Computed properties of In2FeAlO6 (C2/m)

This crystal was built from Bi2FeAlO6 (C2/m; itself made from BiFeO3 by substitution) by replacing Bi by In.

How was it computed?
We optimised the atoms and lattice with plane-wave PBEsol in VASP, keeping the symmetry. For comparison we relaxed it with the machine-learned potential MACE-MPA-0.

Computing times, on virtual CPUs of a shared server
Method | k-points | One run
PBEsol (VASP) | 8×8×4 | 2.2 min on 8 CPUs
MACE-MPA-0 | n/a | under 1 s on 1 CPU
One run is the wall time to compute the 10-atom cell from scratch, at fixed geometry with those k-points, plus any analysis of its bands, orbitals and charges, which differs between methods.

A machine-learned potential finds that this structure, once disturbed, distorts and gains at least 429 meV per atom. The density of states is a broadened average over interpolated bands, and can be 20% or more from the value at the Fermi level itself. In a related crystal, the spin moment per atom still moved on a denser k-mesh. PBEsol often misses the gap of magnetic compounds like this one. The spins were started parallel, and another order may lie lower.

Where are the atoms?
The crystal is monoclinic (C2/m). Its primitive cell in POSCAR format:
In2FeAlO6
1.0
2.6431 -2.5958 0.001
2.6431 2.5958 0.001
-0.0704 0 7.4699
O Al Fe In
6 1 1 2
Direct
0.5 0 0.5
0 0.5 0.5
0.5249 0.5249 0.7472
0.5 0 0
0 0.5 0
0.4751 0.4751 0.2528
0.5 0.5 0
0.5 0.5 0.5
0.9546 0.9546 0.7617
0.0454 0.0454 0.2383

What does the calculation predict?
Property | Method and value
Formation energy (eV/atom) | PBEsol gives −1.546
Spin moment per atom (μB) | PBEsol gives 0.21
Volume per atom (Å³) | PBEsol gives 10.25, MACE-MPA-0 gives 11.51
Density of states at E_F (states/eV per atom) | PBEsol gives 0.40

It has no band gap in PBEsol, and the states at the Fermi level are mainly Fe d. Local-orbital LDA in the program CP2K has no result, as it didn't converge within the allowed steps.

What is known of its stability?
At 0 K, MACE-MPA-0 finds it unstable, with imaginary vibration at the zone centre (down to 195i cm⁻¹).